Relaxed structures: Au12CuIn3

One point defect at a time was put into Au12CuIn3: Cu-on-In antisite (site 1 of 2); In vacancy (site 2 of 2). The perfect cell has 32 atoms. Its lattice was held, and the atoms relaxed.

Au12CuIn3 (P4/mmm), relaxed in r2SCAN+rVV10:
{"group": "P4/mmm", "cell": {"a": 4.143, "c": 16.342}, "sites": [["Au", "1c", 0.5, 0.5, 0], ["Au", "1d", 0.5, 0.5, 0.5], ["Au", "2h", 0.5, 0.5, 0.2431], ["Au", "4i", 0, 0.5, 0.1156], ["Au", "4i", 0, 0.5, 0.3715], ["Cu", "1a", 0, 0, 0], ["In", "1b", 0, 0, 0.5], ["In", "2g", 0, 0, 0.2431]]}

A neutral Cu-on-In antisite (site 1 of 2) in Au12CuIn3 (P4/mmm), 32-atom cell, relaxed in r2SCAN:
{"group": "I4/mmm", "cell": {"a": 5.894, "c": 32.861}, "sites": [["Au", "4c", 0, 0.5, 0], ["Au", "4d", 0, 0.5, 0.25], ["Au", "8g", 0, 0.5, 0.1272], ["Au", "16m", 0.2448, 0.2448, 0.0618], ["Au", "16m", 0.2492, 0.2492, 0.3083], ["Cu", "2a", 0, 0, 0], ["Cu", "4e", 0, 0, 0.2498], ["In", "2b", 0, 0, 0.5], ["In", "4e", 0, 0, 0.1279], ["In", "4e", 0, 0, 0.3738]]}

A neutral Cu-on-In antisite (site 1 of 2) in Au12CuIn3 (P4/mmm), 32-atom cell, relaxed in PBEsol:
{"group": "I4/mmm", "cell": {"a": 5.843, "c": 32.564}, "sites": [["Au", "4c", 0, 0.5, 0], ["Au", "4d", 0, 0.5, 0.25], ["Au", "8g", 0, 0.5, 0.1271], ["Au", "16m", 0.2449, 0.2449, 0.0619], ["Au", "16m", 0.2491, 0.2491, 0.3083], ["Cu", "2a", 0, 0, 0], ["Cu", "4e", 0, 0, 0.2498], ["In", "2b", 0, 0, 0.5], ["In", "4e", 0, 0, 0.1279], ["In", "4e", 0, 0, 0.3738]]}

A neutral Cu-on-In antisite (site 1 of 2) in Au12CuIn3 (P4/mmm), 32-atom cell, relaxed in r2SCAN+rVV10:
{"group": "I4/mmm", "cell": {"a": 5.859, "c": 32.684}, "sites": [["Au", "4c", 0, 0.5, 0], ["Au", "4d", 0, 0.5, 0.25], ["Au", "8g", 0, 0.5, 0.1271], ["Au", "16m", 0.245, 0.245, 0.0619], ["Au", "16m", 0.2492, 0.2492, 0.3084], ["Cu", "2a", 0, 0, 0], ["Cu", "4e", 0, 0, 0.2498], ["In", "2b", 0, 0, 0.5], ["In", "4e", 0, 0, 0.1279], ["In", "4e", 0, 0, 0.3737]]}

A neutral In vacancy (site 2 of 2) in Au12CuIn3 (P4/mmm), 32-atom cell, relaxed in r2SCAN:
{"group": "I4mm", "cell": {"a": 5.894, "c": 32.861}, "sites": [["Au", "4b", 0, 0.5, 0.0024], ["Au", "4b", 0, 0.5, 0.1211], ["Au", "4b", 0, 0.5, 0.2472], ["Au", "4b", 0, 0.5, 0.3793], ["Au", "8c", 0.2448, 0.2448, 0.0603], ["Au", "8c", 0.245, 0.245, 0.1825], ["Au", "8c", 0.2498, 0.2498, 0.3133], ["Au", "8c", 0.2499, 0.2499, 0.444], ["Cu", "2a", 0, 0, 0.0022], ["Cu", "2a", 0, 0, 0.5017], ["In", "2a", 0, 0, 0.2481], ["In", "2a", 0, 0, 0.3786], ["In", "2a", 0, 0, 0.6208], ["In", "2a", 0, 0, 0.7481], ["In", "2a", 0, 0, 0.8788]]}

A neutral In vacancy (site 2 of 2) in Au12CuIn3 (P4/mmm), 32-atom cell, relaxed in PBEsol:
{"group": "I4mm", "cell": {"a": 5.843, "c": 32.564}, "sites": [["Au", "4b", 0, 0.5, 0.0024], ["Au", "4b", 0, 0.5, 0.1211], ["Au", "4b", 0, 0.5, 0.2472], ["Au", "4b", 0, 0.5, 0.3794], ["Au", "8c", 0.2448, 0.2448, 0.0603], ["Au", "8c", 0.2449, 0.2449, 0.1825], ["Au", "8c", 0.2497, 0.2497, 0.4439], ["Au", "8c", 0.2499, 0.2499, 0.8134], ["Cu", "2a", 0, 0, 0.0019], ["Cu", "2a", 0, 0, 0.5021], ["In", "2a", 0, 0, 0.2484], ["In", "2a", 0, 0, 0.3785], ["In", "2a", 0, 0, 0.6208], ["In", "2a", 0, 0, 0.7479], ["In", "2a", 0, 0, 0.8788]]}

A neutral In vacancy (site 2 of 2) in Au12CuIn3 (P4/mmm), 32-atom cell, relaxed in r2SCAN+rVV10:
{"group": "I4mm", "cell": {"a": 5.859, "c": 32.684}, "sites": [["Au", "4b", 0, 0.5, 0.0024], ["Au", "4b", 0, 0.5, 0.1211], ["Au", "4b", 0, 0.5, 0.2473], ["Au", "4b", 0, 0.5, 0.3792], ["Au", "8c", 0.2446, 0.2446, 0.0604], ["Au", "8c", 0.2449, 0.2449, 0.1825], ["Au", "8c", 0.2498, 0.2498, 0.4438], ["Au", "8c", 0.25, 0.25, 0.3133], ["Cu", "2a", 0, 0, 0.002], ["Cu", "2a", 0, 0, 0.502], ["In", "2a", 0, 0, 0.2482], ["In", "2a", 0, 0, 0.3786], ["In", "2a", 0, 0, 0.6208], ["In", "2a", 0, 0, 0.7479], ["In", "2a", 0, 0, 0.8788]]}
